Relaxed structures: Zn3Ga2Ge3N8

In Zn3Ga2Ge3N8, one Ge atom in 6 (site 2 of 2) was replaced by In or Bi. All runs used one cell of 32 atoms, in which the atoms and the lattice relaxed.

Zn3Ga2Ge3N8 (Cmm2), relaxed in r2SCAN:
{"group": "Cmm2", "cell": {"a": 6.379, "b": 6.383, "c": 9.085}, "sites": [["Ga", "2a", 0, 0, 0.5069], ["Ga", "2a", 0, 0, 0.9894], ["Ge", "2b", 0, 0.5, 0.505], ["Ge", "4c", 0.25, 0.25, 0.2482], ["N", "4d", 0.2404, 0, 0.144], ["N", "4d", 0.2423, 0.5, 0.6057], ["N", "4e", 0, 0.243, 0.8814], ["N", "4e", 0, 0.2579, 0.3695], ["Zn", "2b", 0, 0.5, 0.9873], ["Zn", "4c", 0.25, 0.25, 0.7568]]}

Zn3Ga2Ge3N8 (Cmm2), relaxed in PBEsol:
{"group": "Cmm2", "cell": {"a": 6.381, "b": 6.387, "c": 9.059}, "sites": [["Ga", "2a", 0, 0, 0.5073], ["Ga", "2a", 0, 0, 0.9885], ["Ge", "2b", 0, 0.5, 0.506], ["Ge", "4c", 0.25, 0.25, 0.2477], ["N", "4d", 0.2411, 0, 0.1421], ["N", "4d", 0.2429, 0.5, 0.6078], ["N", "4e", 0, 0.2442, 0.8807], ["N", "4e", 0, 0.2575, 0.3701], ["Zn", "2b", 0, 0.5, 0.9881], ["Zn", "4c", 0.25, 0.25, 0.7567]]}

Zn3Ga2Ge3N8 (Cmm2), relaxed in r2SCAN+SOC:
{"group": "Cmm2", "cell": {"a": 6.381, "b": 6.383, "c": 9.082}, "sites": [["Ga", "2a", 0, 0, 0.5069], ["Ga", "2a", 0, 0, 0.9894], ["Ge", "2b", 0, 0.5, 0.505], ["Ge", "4c", 0.25, 0.25, 0.2483], ["N", "4d", 0.2404, 0, 0.144], ["N", "4d", 0.2423, 0.5, 0.6057], ["N", "4e", 0, 0.2431, 0.8813], ["N", "4e", 0, 0.2579, 0.3696], ["Zn", "2b", 0, 0.5, 0.9874], ["Zn", "4c", 0.25, 0.25, 0.7568]]}

Zn3Ga2Ge3N8 (Cmm2), relaxed in HSE06:
{"group": "Cmm2", "cell": {"a": 6.382, "b": 6.382, "c": 9.093}, "sites": [["Ga", "2a", 0, 0, 0.5062], ["Ga", "2a", 0, 0, 0.9901], ["Ge", "2b", 0, 0.5, 0.5037], ["Ge", "4c", 0.25, 0.25, 0.2489], ["N", "4d", 0.2396, 0, 0.146], ["N", "4d", 0.242, 0.5, 0.6035], ["N", "4e", 0, 0.2425, 0.882], ["N", "4e", 0, 0.2586, 0.3689], ["Zn", "2b", 0, 0.5, 0.9878], ["Zn", "4c", 0.25, 0.25, 0.7568]]}

In substituting for Ge (site 2 of 2) in Zn3Ga2Ge3N8 (Cmm2), 1 in 6, relaxed in r2SCAN:
32
Lattice="6.364 0 0 0 -6.4102 0 -3.182 3.2051 -9.2434" pbc="T T T"
Ga 3.182 -3.205 -9.177
Ga 0 0 -9.173
Zn 3.182 0 -9.238
Zn 0 -3.205 -9.1
N 3.182 -1.613 -8.222
N 3.182 1.613 -8.222
N 0 -1.539 -8.135
N 0 1.539 -8.135
Zn -1.627 -1.589 -6.988
Zn 1.627 -1.589 -6.988
Zn -1.627 1.589 -6.988
Zn 1.627 1.589 -6.988
N -1.706 -3.205 -5.803
N 1.706 -3.205 -5.803
N -1.631 0 -5.573
N 1.631 0 -5.573
In 0 -3.205 -4.722
Ga 3.182 -3.205 -4.717
Ga 0 0 -4.604
Ge 3.182 0 -4.638
N 3.182 -4.865 -3.393
N 3.182 -1.545 -3.393
N 0 -4.876 -3.29
N 0 -1.535 -3.29
Ge 1.593 -4.829 -2.263
Ge 4.771 -4.829 -2.263
Ge 1.593 -1.582 -2.263
Ge 4.771 -1.582 -2.263
N 1.665 -3.205 -1.329
N 4.699 -3.205 -1.329
N 1.579 0 -1.257
N 4.785 0 -1.257

In substituting for Ge (site 2 of 2) in Zn3Ga2Ge3N8 (Cmm2), 1 in 6, relaxed in PBEsol:
32
Lattice="6.3638 0 0 0 -6.4112 0 -3.1819 3.2056 -9.2166" pbc="T T T"
Zn -3.182 0 -9.216
Zn 0 -3.206 -9.075
Ga 3.182 -3.206 -9.141
Ga 0 0 -9.138
N 3.182 -1.606 -8.193
N 3.182 1.606 -8.193
N 0 -1.546 -8.104
N 0 1.546 -8.104
Zn -1.626 -1.587 -6.968
Zn 1.626 -1.587 -6.968
Zn -1.626 1.587 -6.968
Zn 1.626 1.587 -6.968
N -1.705 -3.206 -5.797
N 1.705 -3.206 -5.797
N -1.628 0 -5.577
N 1.628 0 -5.577
In 0 -3.206 -4.712
Ga 3.182 -3.206 -4.703
Ga 0 0 -4.598
Ge 3.182 0 -4.635
N 3.182 -4.863 -3.389
N 3.182 -1.548 -3.389
N 0 -4.877 -3.288
N 0 -1.535 -3.288
Ge 1.593 -4.83 -2.253
Ge 4.771 -4.83 -2.253
Ge 1.593 -1.582 -2.253
Ge 4.771 -1.582 -2.253
N 1.662 -3.206 -1.311
N 4.702 -3.206 -1.311
N 1.583 0 -1.239
N 4.781 0 -1.239

In substituting for Ge (site 2 of 2) in Zn3Ga2Ge3N8 (Cmm2), 1 in 6, relaxed in r2SCAN+SOC:
32
Lattice="6.3642 0 0 0 -6.4073 0 -3.1821 3.2036 -9.2459" pbc="T T T"
Ga 3.182 -3.204 -9.178
Ga 0 0 -9.176
Zn 3.182 0 -9.239
Zn 0 -3.204 -9.103
N 3.182 -1.612 -8.221
N 3.182 1.612 -8.221
N 0 -1.538 -8.137
N 0 1.538 -8.137
Zn -1.626 -1.588 -6.99
Zn 1.626 -1.588 -6.99
Zn -1.626 1.588 -6.99
Zn 1.626 1.588 -6.99
N -1.706 -3.204 -5.804
N 1.706 -3.204 -5.804
N -1.631 0 -5.575
N 1.631 0 -5.575
In 0 -3.204 -4.723
Ga 3.182 -3.204 -4.719
Ga 0 0 -4.606
Ge 3.182 0 -4.64
N 3.182 -4.863 -3.395
N 3.182 -1.545 -3.395
N 0 -4.874 -3.291
N 0 -1.534 -3.291
Ge 1.593 -4.827 -2.265
Ge 4.771 -4.827 -2.265
Ge 1.593 -1.581 -2.265
Ge 4.771 -1.581 -2.265
N 1.665 -3.204 -1.33
N 4.699 -3.204 -1.33
N 1.579 0 -1.258
N 4.785 0 -1.258

In substituting for Ge (site 2 of 2) in Zn3Ga2Ge3N8 (Cmm2), 1 in 6, relaxed in HSE06:
32
Lattice="6.3604 0 0 0 -6.4061 0 -3.1802 3.203 -9.2733" pbc="T T T"
Zn 3.18 0 -9.271
Ga 3.18 -3.203 -9.217
Ga 0 0 -9.214
Zn 0 -3.203 -9.141
N 3.18 -1.616 -8.256
N 3.18 1.616 -8.256
N 0 -1.535 -8.174
N 0 1.535 -8.174
Zn -1.625 -1.59 -7
Zn 1.625 -1.59 -7
Zn -1.625 1.59 -7
Zn 1.625 1.59 -7
N -1.697 -3.203 -5.799
N 1.697 -3.203 -5.799
N -1.633 0 -5.572
N 1.633 0 -5.572
In 0 -3.203 -4.722
Ga 3.18 -3.203 -4.731
Ga 0 0 -4.611
Ge 3.18 0 -4.641
N 3.18 -4.866 -3.399
N 3.18 -1.54 -3.399
N 0 -4.87 -3.297
N 0 -1.536 -3.297
Ge 1.592 -4.826 -2.278
Ge 4.768 -4.826 -2.278
Ge 1.592 -1.58 -2.278
Ge 4.768 -1.58 -2.278
N 1.668 -3.203 -1.352
N 4.692 -3.203 -1.352
N 1.574 0 -1.28
N 4.787 0 -1.28

Bi substituting for Ge (site 2 of 2) in Zn3Ga2Ge3N8 (Cmm2), 1 in 6, relaxed in r2SCAN:
32
Lattice="6.476 0 0 0 -6.4457 0 -3.238 3.2229 -9.1983" pbc="T T T"
Ga 3.238 -3.223 -9.097
Ga 0 0 -9.087
Zn 0 -3.223 -9
N 3.238 -1.613 -8.204
N 3.238 1.613 -8.204
N 0 -1.544 -8.064
N 0 1.544 -8.064
Zn -1.676 -1.54 -7.026
Zn 1.676 -1.54 -7.026
Zn -1.676 1.54 -7.026
Zn 1.676 1.54 -7.026
N -1.838 -3.223 -5.841
N 1.838 -3.223 -5.841
N -1.664 0 -5.52
N 1.664 0 -5.52
Bi 0 -3.223 -4.813
Ga 3.238 -3.223 -4.625
Ga 0 0 -4.58
Ge 3.238 0 -4.61
N 3.238 -4.886 -3.368
N 3.238 -1.56 -3.368
N 0 -4.935 -3.234
N 0 -1.51 -3.234
Ge 1.63 -4.861 -2.218
Ge 4.846 -4.861 -2.218
Ge 1.63 -1.585 -2.218
Ge 4.846 -1.585 -2.218
N 1.704 -3.223 -1.32
N 4.772 -3.223 -1.32
N 1.618 0 -1.235
N 4.858 0 -1.235
Zn 0 -3.223 -0.009

Bi substituting for Ge (site 2 of 2) in Zn3Ga2Ge3N8 (Cmm2), 1 in 6, relaxed in PBEsol:
32
Lattice="6.4766 0 0 0 -6.4473 0 -3.2383 3.2236 -9.1641" pbc="T T T"
Ga 3.238 -3.224 -9.055
Zn 0 -3.224 -8.97
Ga 0 0 -9.047
N 3.238 -1.606 -8.166
N 3.238 1.606 -8.166
N 0 -1.551 -8.027
N 0 1.551 -8.027
Zn -1.675 -1.538 -6.997
Zn 1.675 -1.538 -6.997
Zn -1.675 1.538 -6.997
Zn 1.675 1.538 -6.997
N -1.844 -3.224 -5.836
N 1.844 -3.224 -5.836
N -1.662 0 -5.521
N 1.662 0 -5.521
Bi 0 -3.224 -4.807
Ga 3.238 -3.224 -4.607
Ga 0 0 -4.572
Ge 3.238 0 -4.602
N 3.238 -4.886 -3.359
N 3.238 -1.561 -3.359
N 0 -4.937 -3.229
N 0 -1.511 -3.229
Ge 1.629 -4.862 -2.206
Ge 4.847 -4.862 -2.206
Ge 1.629 -1.585 -2.206
Ge 4.847 -1.585 -2.206
N 1.7 -3.224 -1.299
N 4.776 -3.224 -1.299
N 1.621 0 -1.213
N 4.855 0 -1.213
Zn 0 -3.224 -0.014

Bi substituting for Ge (site 2 of 2) in Zn3Ga2Ge3N8 (Cmm2), 1 in 6, relaxed in r2SCAN+SOC:
32
Lattice="6.467 0 0 0 -6.4467 0 -3.2335 3.2234 -9.2082" pbc="T T T"
Ga 3.233 -3.223 -9.106
Ga 0 0 -9.1
Zn 0 -3.223 -9.008
N 3.233 -1.614 -8.212
N 3.233 1.614 -8.212
N 0 -1.543 -8.076
N 0 1.543 -8.076
Zn -1.671 -1.538 -7.035
Zn 1.671 -1.538 -7.035
Zn -1.671 1.538 -7.035
Zn 1.671 1.538 -7.035
N -1.829 -3.223 -5.853
N 1.829 -3.223 -5.853
N -1.661 0 -5.528
N 1.661 0 -5.528
Bi 0 -3.223 -4.81
Ga 3.233 -3.223 -4.635
Ga 0 0 -4.583
Ge 3.233 0 -4.616
N 3.233 -4.886 -3.373
N 3.233 -1.561 -3.373
N 0 -4.947 -3.231
N 0 -1.5 -3.231
Ge 1.628 -4.862 -2.219
Ge 4.839 -4.862 -2.219
Ge 1.628 -1.584 -2.219
Ge 4.839 -1.584 -2.219
N 1.7 -3.223 -1.322
N 4.767 -3.223 -1.322
N 1.619 0 -1.233
N 4.848 0 -1.233
Zn 0 -3.223 -0.008

Bi substituting for Ge (site 2 of 2) in Zn3Ga2Ge3N8 (Cmm2), 1 in 6, relaxed in HSE06:
32
Lattice="6.4756 0 0 0 -6.4437 0 -3.2378 3.2218 -9.2103" pbc="T T T"
Ga 3.238 -3.222 -9.117
Ga 0 0 -9.102
Zn 0 -3.222 -9.019
N 3.238 -1.617 -8.222
N 3.238 1.617 -8.222
N 0 -1.542 -8.08
N 0 1.542 -8.08
Zn -1.677 -1.543 -7.036
Zn 1.677 -1.543 -7.036
Zn -1.677 1.543 -7.036
Zn 1.677 1.543 -7.036
N -1.829 -3.222 -5.814
N 1.829 -3.222 -5.814
N -1.667 0 -5.509
N 1.667 0 -5.509
Bi 0 -3.222 -4.805
Ga 3.238 -3.222 -4.615
Ga 0 0 -4.583
Ge 3.238 0 -4.606
N 3.238 -4.889 -3.366
N 3.238 -1.555 -3.366
N 0 -4.921 -3.243
N 0 -1.523 -3.243
Ge 1.63 -4.858 -2.227
Ge 4.845 -4.858 -2.227
Ge 1.63 -1.585 -2.227
Ge 4.845 -1.585 -2.227
N 1.709 -3.222 -1.34
N 4.766 -3.222 -1.34
N 1.612 0 -1.258
N 4.864 0 -1.258
Zn 0 -3.222 -0.012
